Tetragonal SrCaSO from first principles

This crystal was built from SrCaO2 (I41/amd) by replacing 50% of the O by S in an ordered pattern.

Method
HSE06: hybrid DFT (VASP), gave the structure
r2SCAN: meta-GGA DFT (VASP), relaxed for itself
MACE-MPA-0: machine-learned potential, relaxed for itself

Computing times, on virtual CPUs of a shared Intel Xeon server
Method | k-points | One run
HSE06 (VASP) | 3×3×3 | not given
r2SCAN (VASP) | 7×7×7 | not given
SCAN (GPAW) | 7×7×7 | 9.8 min on 8 CPUs
LMBJ (VASP) | 7×7×7 | not given
PBE0 (Quantum ESPRESSO) | 4×4×4 | not given
MACE-MPA-0 | n/a | under 1 s on 1 CPU
One run is the wall time to compute the 8-atom cell from scratch, at fixed geometry with those k-points, plus any analysis of its bands, orbitals and charges, which differs between methods. Semilocal runs correct the energies, forces and stresses of HSE06 (VASP) for a coarse k-mesh, and a single run's time leaves them out.

A machine-learned potential finds that this structure, once disturbed, distorts and gains at least 35 meV per atom. The formation energy's elemental references include the S8 molecule. The HSE06 k-mesh is coarse, which can put its gap about 0.05 eV off.

Structure
{"space_group": "I41md (No. 109)", "abc_angstrom": [5.59, 5.59, 10.617], "angles": [90, 90, 90], "sites": [["S", "4a", 0, 0, 0.5103], ["O", "4a", 0, 0, 0.9916], ["Ca", "4a", 0, 0, 0.7747], ["Sr", "4a", 0, 0, 0.2234]]}

Sr has 3 O at 2.46 to 2.80 and 3 S at 2.82 to 3.05 Å; Ca has 3 O at 2.30 to 2.82 and 3 S at 2.80 to 2.81 Å.

Properties
Property | HSE06 | r2SCAN | MACE-MPA-0
Band gap (eV) | 3.79 | 3.04 | n/a
Formation energy (eV/atom) | −2.437 | −2.618 | −2.418
Volume per atom (Å³) | 20.74 | 20.77 | 20.78
Harmonic-mean electron mass (m_e) | n/a | 0.490 | n/a
Harmonic-mean hole mass (m_e) | n/a | 1.00 | n/a

In HSE06 the gap is nearly direct; the conduction edge is mainly Ca d and Sr d.

Stability
At 0 K, PBEsol in the program VASP finds it unstable, with imaginary vibration at the zone centre (down to 146i cm⁻¹).